Relaxed structures: TaRh3Co3Al

Shear strain was applied to TaRh3Co3Al between [001] and [010]. The strain is the decrease of the right angle between them, in hundredths of a radian. Indices refer to the conventional cell of the ordered crystal (Amm2). On the hexagonal axes of the simpler crystal in which Co and Rh aren't told apart, [001] is of the type <10-10> and [010] is of the type <11-20>. Only the atoms relaxed in the strained cells.

TaRh3Co3Al (Amm2), relaxed in PBEsol:
{"group": "Amm2", "cell": {"a": 4.188, "b": 5.297, "c": 9.152}, "sites": [["Al", "2a", 0, 0, 0.6709], ["Co", "2b", 0.5, 0, 0.8347], ["Co", "4d", 0, 0.2346, 0.9156], ["Rh", "2a", 0, 0, 0.1657], ["Rh", "4e", 0.5, 0.2485, 0.58], ["Ta", "2b", 0.5, 0, 0.3375]]}

TaRh3Co3Al (Amm2), relaxed in HSE06:
{"group": "Amm2", "cell": {"a": 4.176, "b": 5.316, "c": 9.137}, "sites": [["Al", "2a", 0, 0, 0.6714], ["Co", "2b", 0.5, 0, 0.8351], ["Co", "4d", 0, 0.2321, 0.9149], ["Rh", "2a", 0, 0, 0.1664], ["Rh", "4e", 0.5, 0.2474, 0.5798], ["Ta", "2b", 0.5, 0, 0.3376]]}

TaRh3Co3Al (Amm2), +0.75% shear strain between [001] and [010], relaxed in r2SCAN:
{"group": "Pm", "cell": {"a": 5.287, "b": 4.201, "c": 5.321, "beta": 119.78}, "sites": [["Al", "1a", 0.6581, 0, 0.33], ["Co", "1a", 0.1687, 0, 0.3181], ["Co", "1a", 0.1698, 0, 0.8514], ["Co", "1b", 0.3303, 0.5, 0.1644], ["Rh", "1a", 0.6679, 0, 0.8345], ["Rh", "1b", 0.8397, 0.5, 0.1717], ["Rh", "1b", 0.8408, 0.5, 0.6688], ["Ta", "1b", 0.3247, 0.5, 0.6611]]}

TaRh3Co3Al (Amm2), +0.75% shear strain between [001] and [010], relaxed in PBEsol:
{"group": "Pm", "cell": {"a": 5.27, "b": 4.188, "c": 5.297, "beta": 119.74}, "sites": [["Al", "1a", 0.6582, 0, 0.33], ["Co", "1a", 0.1684, 0, 0.3189], ["Co", "1a", 0.1694, 0, 0.8503], ["Co", "1b", 0.3305, 0.5, 0.1645], ["Rh", "1a", 0.6685, 0, 0.8348], ["Rh", "1b", 0.8395, 0.5, 0.1713], ["Rh", "1b", 0.8405, 0.5, 0.6688], ["Ta", "1b", 0.325, 0.5, 0.6614]]}

TaRh3Co3Al (Amm2), +0.75% shear strain between [001] and [010], relaxed in HSE06:
{"group": "Pm", "cell": {"a": 5.267, "b": 4.176, "c": 5.302, "beta": 119.61}, "sites": [["Al", "1a", 0.6723, 0, 0.3296], ["Co", "1a", 0.1472, 0, 0.3168], ["Co", "1a", 0.6827, 0, 0.8534], ["Co", "1b", 0.8345, 0.5, 0.1644], ["Rh", "1a", 0.1669, 0, 0.8341], ["Rh", "1b", 0.3328, 0.5, 0.1726], ["Rh", "1b", 0.8271, 0.5, 0.668], ["Ta", "1b", 0.3364, 0.5, 0.6612]]}

TaRh3Co3Al (Amm2), +1.5% shear strain between [001] and [010], relaxed in r2SCAN:
{"group": "Pm", "cell": {"a": 5.27, "b": 4.201, "c": 5.321, "beta": 119.46}, "sites": [["Al", "1a", 0.6581, 0, 0.3309], ["Co", "1a", 0.1681, 0, 0.3179], ["Co", "1a", 0.1703, 0, 0.8519], ["Co", "1b", 0.3303, 0.5, 0.1637], ["Rh", "1a", 0.6679, 0, 0.835], ["Rh", "1b", 0.8392, 0.5, 0.1715], ["Rh", "1b", 0.8414, 0.5, 0.6692], ["Ta", "1b", 0.3247, 0.5, 0.6599]]}

TaRh3Co3Al (Amm2), +1.5% shear strain between [001] and [010], relaxed in PBEsol:
{"group": "Pm", "cell": {"a": 5.253, "b": 4.188, "c": 5.297, "beta": 119.42}, "sites": [["Al", "1a", 0.6582, 0, 0.3308], ["Co", "1a", 0.1678, 0, 0.3188], ["Co", "1a", 0.1699, 0, 0.8508], ["Co", "1b", 0.3305, 0.5, 0.1637], ["Rh", "1a", 0.6685, 0, 0.8353], ["Rh", "1b", 0.8391, 0.5, 0.1712], ["Rh", "1b", 0.841, 0.5, 0.6692], ["Ta", "1b", 0.325, 0.5, 0.6602]]}

TaRh3Co3Al (Amm2), +1.5% shear strain between [001] and [010], relaxed in HSE06:
{"group": "Pm", "cell": {"a": 5.25, "b": 4.176, "c": 5.316, "beta": 119.55}, "sites": [["Al", "1a", 0.6573, 0, 0.3305], ["Co", "1a", 0.169, 0, 0.3165], ["Co", "1a", 0.1711, 0, 0.8536], ["Co", "1b", 0.3299, 0.5, 0.1638], ["Rh", "1a", 0.6671, 0, 0.8346], ["Rh", "1b", 0.8393, 0.5, 0.1725], ["Rh", "1b", 0.8415, 0.5, 0.6684], ["Ta", "1b", 0.3248, 0.5, 0.66]]}

TaRh3Co3Al (Amm2), +2.25% shear strain between [001] and [010], relaxed in r2SCAN:
{"group": "Pm", "cell": {"a": 5.253, "b": 4.201, "c": 5.321, "beta": 119.13}, "sites": [["Al", "1a", 0.6581, 0, 0.3319], ["Co", "1a", 0.1675, 0, 0.3177], ["Co", "1a", 0.1708, 0, 0.8523], ["Co", "1b", 0.3303, 0.5, 0.163], ["Rh", "1a", 0.6678, 0, 0.8354], ["Rh", "1b", 0.8388, 0.5, 0.1714], ["Rh", "1b", 0.842, 0.5, 0.6697], ["Ta", "1b", 0.3247, 0.5, 0.6586]]}

TaRh3Co3Al (Amm2), +2.25% shear strain between [001] and [010], relaxed in PBEsol:
{"group": "Pm", "cell": {"a": 5.236, "b": 4.188, "c": 5.298, "beta": 119.1}, "sites": [["Al", "1a", 0.6583, 0, 0.3317], ["Co", "1a", 0.1672, 0, 0.3186], ["Co", "1a", 0.1704, 0, 0.8513], ["Co", "1b", 0.3305, 0.5, 0.1629], ["Rh", "1a", 0.6684, 0, 0.8357], ["Rh", "1b", 0.8387, 0.5, 0.1711], ["Rh", "1b", 0.8416, 0.5, 0.6696], ["Ta", "1b", 0.325, 0.5, 0.659]]}

TaRh3Co3Al (Amm2), +2.25% shear strain between [001] and [010], relaxed in HSE06:
{"group": "Pm", "cell": {"a": 5.233, "b": 4.176, "c": 5.316, "beta": 119.23}, "sites": [["Al", "1a", 0.6574, 0, 0.3315], ["Co", "1a", 0.1684, 0, 0.3161], ["Co", "1a", 0.1716, 0, 0.854], ["Co", "1b", 0.3299, 0.5, 0.1633], ["Rh", "1a", 0.6671, 0, 0.835], ["Rh", "1b", 0.8388, 0.5, 0.1724], ["Rh", "1b", 0.8422, 0.5, 0.6689], ["Ta", "1b", 0.3247, 0.5, 0.6587]]}
